Relaxed structures: Zn8Se7Te

A uniaxial stress strained Zn8Se7Te along [0001]. Positive strain is tensile. Indices refer to the conventional cell of the ordered crystal (R3m). On the cubic axes of the simpler crystal in which Se and Te aren't told apart, [0001] is of the type <111>. The atoms and the rest of the lattice relaxed, so that the only stress is the imposed one.

Zn8Se7Te (R3m), -1.5% uniaxial strain along [0001], relaxed in PBEsol (VASP):
{"group": "R3m", "cell": {"a": 4.042, "c": 77.691}, "sites": [["Se", "3a", 0, 0, 0.0308], ["Se", "3a", 0, 0, 0.2821], ["Se", "3a", 0, 0, 0.4051], ["Se", "3a", 0, 0, 0.5335], ["Se", "3a", 0, 0, 0.6564], ["Se", "3a", 0, 0, 0.7794], ["Se", "3a", 0, 0, 0.9078], ["Te", "3a", 0, 0, 0.156], ["Zn", "3a", 0, 0, 0.1225], ["Zn", "3a", 0, 0, 0.2509], ["Zn", "3a", 0, 0, 0.3738], ["Zn", "3a", 0, 0, 0.5024], ["Zn", "3a", 0, 0, 0.6252], ["Zn", "3a", 0, 0, 0.7481], ["Zn", "3a", 0, 0, 0.8765], ["Zn", "3a", 0, 0, 0.9995]]}

Zn8Se7Te (R3m), -0.75% uniaxial strain along [0001], relaxed in PBEsol (VASP):
{"group": "R3m", "cell": {"a": 4.034, "c": 78.283}, "sites": [["Se", "3a", 0, 0, 0.0307], ["Se", "3a", 0, 0, 0.282], ["Se", "3a", 0, 0, 0.405], ["Se", "3a", 0, 0, 0.5334], ["Se", "3a", 0, 0, 0.6564], ["Se", "3a", 0, 0, 0.7794], ["Se", "3a", 0, 0, 0.9077], ["Te", "3a", 0, 0, 0.156], ["Zn", "3a", 0, 0, 0.1226], ["Zn", "3a", 0, 0, 0.2509], ["Zn", "3a", 0, 0, 0.3739], ["Zn", "3a", 0, 0, 0.5025], ["Zn", "3a", 0, 0, 0.6252], ["Zn", "3a", 0, 0, 0.7482], ["Zn", "3a", 0, 0, 0.8765], ["Zn", "3a", 0, 0, 0.9996]]}

Zn8Se7Te (R3m), +0.75% uniaxial strain along [0001], relaxed in PBEsol (VASP):
{"group": "R3m", "cell": {"a": 4.019, "c": 79.466}, "sites": [["Se", "3a", 0, 0, 0.0306], ["Se", "3a", 0, 0, 0.2819], ["Se", "3a", 0, 0, 0.4049], ["Se", "3a", 0, 0, 0.5332], ["Se", "3a", 0, 0, 0.6562], ["Se", "3a", 0, 0, 0.7792], ["Se", "3a", 0, 0, 0.9075], ["Te", "3a", 0, 0, 0.1558], ["Zn", "3a", 0, 0, 0.1228], ["Zn", "3a", 0, 0, 0.251], ["Zn", "3a", 0, 0, 0.374], ["Zn", "3a", 0, 0, 0.5026], ["Zn", "3a", 0, 0, 0.6254], ["Zn", "3a", 0, 0, 0.7484], ["Zn", "3a", 0, 0, 0.8767], ["Zn", "3a", 0, 0, 0.9997]]}

Zn8Se7Te (R3m), +1.5% uniaxial strain along [0001], relaxed in PBEsol (VASP):
{"group": "R3m", "cell": {"a": 4.012, "c": 80.057}, "sites": [["Se", "3a", 0, 0, 0.0305], ["Se", "3a", 0, 0, 0.2818], ["Se", "3a", 0, 0, 0.4048], ["Se", "3a", 0, 0, 0.5331], ["Se", "3a", 0, 0, 0.6562], ["Se", "3a", 0, 0, 0.7792], ["Se", "3a", 0, 0, 0.9075], ["Te", "3a", 0, 0, 0.1558], ["Zn", "3a", 0, 0, 0.1229], ["Zn", "3a", 0, 0, 0.2511], ["Zn", "3a", 0, 0, 0.3741], ["Zn", "3a", 0, 0, 0.5026], ["Zn", "3a", 0, 0, 0.6254], ["Zn", "3a", 0, 0, 0.7485], ["Zn", "3a", 0, 0, 0.8767], ["Zn", "3a", 0, 0, 0.9998]]}

Zn8Se7Te (R3m), +1.5% uniaxial strain along [0001], other dimensions held, relaxed in PBEsol (VASP):
{"group": "R3m", "cell": {"a": 4.027, "c": 80.057}, "sites": [["Se", "3a", 0, 0, 0.0925], ["Se", "3a", 0, 0, 0.2208], ["Se", "3a", 0, 0, 0.3438], ["Se", "3a", 0, 0, 0.4668], ["Se", "3a", 0, 0, 0.5951], ["Se", "3a", 0, 0, 0.7182], ["Se", "3a", 0, 0, 0.9695], ["Te", "3a", 0, 0, 0.8441], ["Zn", "3a", 0, 0, 0.0003], ["Zn", "3a", 0, 0, 0.1233], ["Zn", "3a", 0, 0, 0.2516], ["Zn", "3a", 0, 0, 0.3746], ["Zn", "3a", 0, 0, 0.4974], ["Zn", "3a", 0, 0, 0.6259], ["Zn", "3a", 0, 0, 0.7489], ["Zn", "3a", 0, 0, 0.8771]]}
